Relaxed structures: Hf3S3SeTe2

Shear strain was applied to Hf3S3SeTe2 between [11-20] and [0001]. The strain is the decrease of the right angle between them, in hundredths of a radian. Indices refer to the conventional cell of the ordered crystal (P31m). On the hexagonal axes of the simpler crystal in which Se and Te aren't told apart, [0001] is of the type <0001> and [11-20] is of the type <10-10>. Only the atoms relaxed in the strained cells.

Hf3S3SeTe2 (P31m), relaxed in r2SCAN+D3(BJ) (our DFT code):
{"group": "P31m", "cell": {"a": 6.516, "c": 6.328}, "sites": [["Hf", "3c", 0, 0.6712, 0.0242], ["S", "3c", 0, 0.3369, 0.233], ["Se", "1a", 0, 0, 0.7727], ["Te", "2b", "1/3", "2/3", 0.7279]]}

Hf3S3SeTe2 (P31m), relaxed in rVV10 (our DFT code):
{"group": "P31m", "cell": {"a": 6.583, "c": 6.307}, "sites": [["Hf", "3c", 0, 0.6712, 0.0255], ["S", "3c", 0, 0.3367, 0.2372], ["Se", "1a", 0, 0, 0.7669], ["Te", "2b", "1/3", "2/3", 0.7226]]}

Hf3S3SeTe2 (P31m), relaxed in vdW-DF3-opt2 (Quantum ESPRESSO):
{"group": "P31m", "cell": {"a": 6.465, "c": 6.26}, "sites": [["Hf", "3c", 0, 0.6713, 0.0249], ["S", "3c", 0, 0.3366, 0.239], ["Se", "1a", 0, 0, 0.7651], ["Te", "2b", "1/3", "2/3", 0.7216]]}

Hf3S3SeTe2 (P31m), relaxed in HSE06+D3(BJ) (our DFT code):
{"group": "P31m", "cell": {"a": 6.434, "c": 6.068}, "sites": [["Hf", "3c", 0, 0.671, 0.0242], ["S", "3c", 0, 0.3362, 0.2454], ["Se", "1a", 0, 0, 0.7592], ["Te", "2b", "1/3", "2/3", 0.716]]}

Hf3S3SeTe2 (P31m), relaxed in optB88-vdW (CP2K):
{"group": "P31m", "cell": {"a": 6.54, "c": 6.328}, "sites": [["Hf", "3c", 0, 0.6709, 0.0243], ["S", "3c", 0, 0.3366, 0.2357], ["Se", "1a", 0, 0, 0.7694], ["Te", "2b", "1/3", "2/3", 0.7254]]}

Hf3S3SeTe2 (P31m), +1.12% shear strain between [11-20] and [0001], relaxed in r2SCAN+D3(BJ) (our DFT code):
{"group": "Cm", "cell": {"a": 6.515, "b": 11.285, "c": 6.327, "beta": 90.64}, "sites": [["Hf", "2a", 0.3286, 0, 0.9756], ["Hf", "4b", 0.3354, 0.3356, 0.9759], ["S", "2a", 0.1607, 0.5, 0.7672], ["S", "4b", 0.166, 0.1684, 0.7669], ["Se", "2a", 0.0024, 0, 0.2274], ["Te", "4b", 0.0027, 0.3334, 0.2721]]}

Hf3S3SeTe2 (P31m), +1.12% shear strain between [11-20] and [0001], relaxed in rVV10 (our DFT code):
{"group": "Cm", "cell": {"a": 6.583, "b": 11.403, "c": 6.307, "beta": 90.64}, "sites": [["Hf", "2a", 0.3286, 0, 0.9743], ["Hf", "4b", 0.3355, 0.3356, 0.9746], ["S", "2a", 0.1609, 0.5, 0.763], ["S", "4b", 0.1659, 0.1684, 0.7627], ["Se", "2a", 0.0025, 0, 0.2331], ["Te", "4b", 0.0026, 0.3334, 0.2774]]}

Hf3S3SeTe2 (P31m), +1.12% shear strain between [11-20] and [0001], relaxed in HSE06+D3(BJ) (our DFT code):
{"group": "Cm", "cell": {"a": 6.433, "b": 11.142, "c": 6.072, "beta": 90.64}, "sites": [["Hf", "2a", 0.3288, 0, 0.9756], ["Hf", "4b", 0.3354, 0.3355, 0.976], ["S", "2a", 0.1614, 0.5, 0.755], ["S", "4b", 0.1657, 0.1681, 0.7546], ["Se", "2a", 0.0025, 0, 0.2406], ["Te", "4b", 0.0026, 0.3334, 0.2838]]}

Hf3S3SeTe2 (P31m), +1.12% shear strain between [11-20] and [0001], relaxed in optB88-vdW (CP2K):
{"group": "Cm", "cell": {"a": 6.541, "b": 11.329, "c": 6.327, "beta": 90.64}, "sites": [["Hf", "2a", 0.3288, 0, 0.9751], ["Hf", "4b", 0.3353, 0.3355, 0.976], ["S", "2a", 0.1611, 0.5, 0.7646], ["S", "4b", 0.1658, 0.1684, 0.7642], ["Se", "2a", 0.0026, 0, 0.2307], ["Te", "4b", 0.0026, 0.3334, 0.2746]]}

Hf3S3SeTe2 (P31m), +2.25% shear strain between [11-20] and [0001], relaxed in r2SCAN+D3(BJ) (our DFT code):
{"group": "Cm", "cell": {"a": 6.516, "b": 11.285, "c": 6.327, "beta": 91.29}, "sites": [["Hf", "2a", 0.3283, 0, 0.9755], ["Hf", "4b", 0.3353, 0.3356, 0.976], ["S", "2a", 0.1583, 0.5, 0.7674], ["S", "4b", 0.1635, 0.1684, 0.7668], ["Se", "2a", 0.0049, 0, 0.2274], ["Te", "4b", 0.0054, 0.3334, 0.2721]]}

Hf3S3SeTe2 (P31m), +2.25% shear strain between [11-20] and [0001], relaxed in rVV10 (our DFT code):
{"group": "Cm", "cell": {"a": 6.584, "b": 11.403, "c": 6.307, "beta": 91.29}, "sites": [["Hf", "2a", 0.3284, 0, 0.974], ["Hf", "4b", 0.3353, 0.3356, 0.9748], ["S", "2a", 0.1585, 0.5, 0.7633], ["S", "4b", 0.1634, 0.1684, 0.7626], ["Se", "2a", 0.0049, 0, 0.2332], ["Te", "4b", 0.0053, 0.3334, 0.2774]]}

Hf3S3SeTe2 (P31m), +2.25% shear strain between [11-20] and [0001], relaxed in HSE06+D3(BJ) (our DFT code):
{"group": "Cm", "cell": {"a": 6.433, "b": 11.142, "c": 6.072, "beta": 91.29}, "sites": [["Hf", "2a", 0.3286, 0, 0.9753], ["Hf", "4b", 0.3353, 0.3354, 0.9761], ["S", "2a", 0.159, 0.5, 0.7553], ["S", "4b", 0.1632, 0.1681, 0.7545], ["Se", "2a", 0.005, 0, 0.2407], ["Te", "4b", 0.0052, 0.3335, 0.2838]]}

Hf3S3SeTe2 (P31m), +2.25% shear strain between [11-20] and [0001], relaxed in optB88-vdW (CP2K):
{"group": "Cm", "cell": {"a": 6.541, "b": 11.329, "c": 6.328, "beta": 91.29}, "sites": [["Hf", "2a", 0.3282, 0, 0.9747], ["Hf", "4b", 0.3352, 0.3354, 0.9761], ["S", "2a", 0.1587, 0.5, 0.7649], ["S", "4b", 0.1634, 0.1684, 0.7641], ["Se", "2a", 0.0051, 0, 0.2308], ["Te", "4b", 0.0054, 0.3335, 0.2746]]}

Hf3S3SeTe2 (P31m), +3.38% shear strain between [11-20] and [0001], relaxed in r2SCAN+D3(BJ) (our DFT code):
{"group": "Cm", "cell": {"a": 6.516, "b": 11.285, "c": 6.328, "beta": 91.94}, "sites": [["Hf", "2a", 0.3281, 0, 0.9753], ["Hf", "4b", 0.3351, 0.3355, 0.976], ["S", "2a", 0.1558, 0.5, 0.7676], ["S", "4b", 0.161, 0.1684, 0.7667], ["Se", "2a", 0.0074, 0, 0.2274], ["Te", "4b", 0.0082, 0.3334, 0.2721]]}

Hf3S3SeTe2 (P31m), +3.38% shear strain between [11-20] and [0001], relaxed in rVV10 (our DFT code):
{"group": "Cm", "cell": {"a": 6.584, "b": 11.403, "c": 6.308, "beta": 91.94}, "sites": [["Hf", "2a", 0.3282, 0, 0.9738], ["Hf", "4b", 0.3352, 0.3355, 0.9749], ["S", "2a", 0.156, 0.5, 0.7635], ["S", "4b", 0.1609, 0.1684, 0.7625], ["Se", "2a", 0.0074, 0, 0.2332], ["Te", "4b", 0.0081, 0.3335, 0.2774]]}

Hf3S3SeTe2 (P31m), +3.38% shear strain between [11-20] and [0001], relaxed in vdW-DF3-opt2 (Quantum ESPRESSO):
{"group": "Cm", "cell": {"a": 6.466, "b": 11.199, "c": 6.26, "beta": 91.94}, "sites": [["Hf", "2a", 0.328, 0, 0.9744], ["Hf", "4b", 0.3352, 0.3356, 0.9754], ["S", "2a", 0.156, 0.5, 0.7617], ["S", "4b", 0.1608, 0.1683, 0.7607], ["Se", "2a", 0.0076, 0, 0.2349], ["Te", "4b", 0.0082, 0.3335, 0.2784]]}

Hf3S3SeTe2 (P31m), +3.38% shear strain between [11-20] and [0001], relaxed in HSE06+D3(BJ) (our DFT code):
{"group": "Cm", "cell": {"a": 6.434, "b": 11.142, "c": 6.073, "beta": 91.94}, "sites": [["Hf", "2a", 0.3284, 0, 0.975], ["Hf", "4b", 0.3352, 0.3354, 0.9762], ["S", "2a", 0.1566, 0.5, 0.7556], ["S", "4b", 0.1607, 0.1682, 0.7544], ["Se", "2a", 0.0075, 0, 0.2407], ["Te", "4b", 0.0079, 0.3335, 0.2838]]}

Hf3S3SeTe2 (P31m), +3.38% shear strain between [11-20] and [0001], relaxed in optB88-vdW (CP2K):
{"group": "Cm", "cell": {"a": 6.542, "b": 11.329, "c": 6.328, "beta": 91.94}, "sites": [["Hf", "2a", 0.3281, 0, 0.9742], ["Hf", "4b", 0.3351, 0.3354, 0.9763], ["S", "2a", 0.1563, 0.5, 0.765], ["S", "4b", 0.1608, 0.1684, 0.764], ["Se", "2a", 0.0076, 0, 0.2309], ["Te", "4b", 0.0081, 0.3336, 0.2746]]}
